Crystal record: PdPtGe (P3m1)

The starting structure is a calculated one from the Alexandria database (agm002068451).

Method
We optimised the atoms and lattice with plane-wave r2SCAN in VASP, keeping the symmetry. We then ran the hybrid HSE06 (VASP) on the result. For comparison we relaxed it with PBEsol (VASP) and the machine-learned potential SevenNet-l3i5.

Computing times, on virtual CPUs of a shared Intel Xeon server
Method | k-points | One run
r2SCAN (VASP) | 10×10×5 | not given
r2SCAN (GPAW) | 10×10×5 | 2.8 min on 4 CPUs
PBEsol (VASP) | 10×10×5 | not given
v2-sregTM (VASP) | 10×10×5 | not given
HSE06 (VASP) | 10×10×6 | not given
SevenNet-l3i5 | n/a | under 1 s on 1 CPU
One run is the wall time to compute the 6-atom cell from scratch, at fixed geometry with those k-points, plus any analysis of its bands, orbitals and charges, which differs between methods. HSE06 (VASP) takes its exact exchange from every second k-point along each axis.

HSE06 tends to make a metal's bands too wide and its moments too large, so a GGA is often nearer to measurement. The density of states is a broadened average over interpolated bands, and can be 20% or more from the value at the Fermi level itself.

Structure
Trigonal, P3m1 (No. 156), with a = 4.052 Å, c = 6.817 Å
Ge 1b (1/3, 2/3, 0.858), 1c (2/3, 1/3, 0.363)
Pd 1a (0, 0, 0.998), 1b (1/3, 2/3, 0.234)
Pt 1a (0, 0, 0.491), 1c (2/3, 1/3, 0.736)

Stability
At 0 K, PBEsol finds no imaginary vibration at the zone centre.

Properties
Property | r2SCAN | HSE06 | PBEsol | SevenNet-l3i5
Formation energy (eV/atom) | −0.431 | n/a | −0.429 | −0.412
Volume per atom (Å³) | 16.15 | n/a | 15.73 | 16.02
Bulk modulus (GPa) | n/a | n/a | 164 | 110
Density of states at E_F (states/eV per atom) | 0.28 | 0.22 | 0.33 | n/a
Shear modulus (GPa) | n/a | n/a | 51 | 18
Debye temperature from elasticity (K) | n/a | n/a | 263 | 158
Highest phonon at Γ (cm⁻¹) | n/a | n/a | 238 | 211

It has no band gap in r2SCAN, and the states at the Fermi level are mainly Pd d and Pt d. It has none in HSE06 either.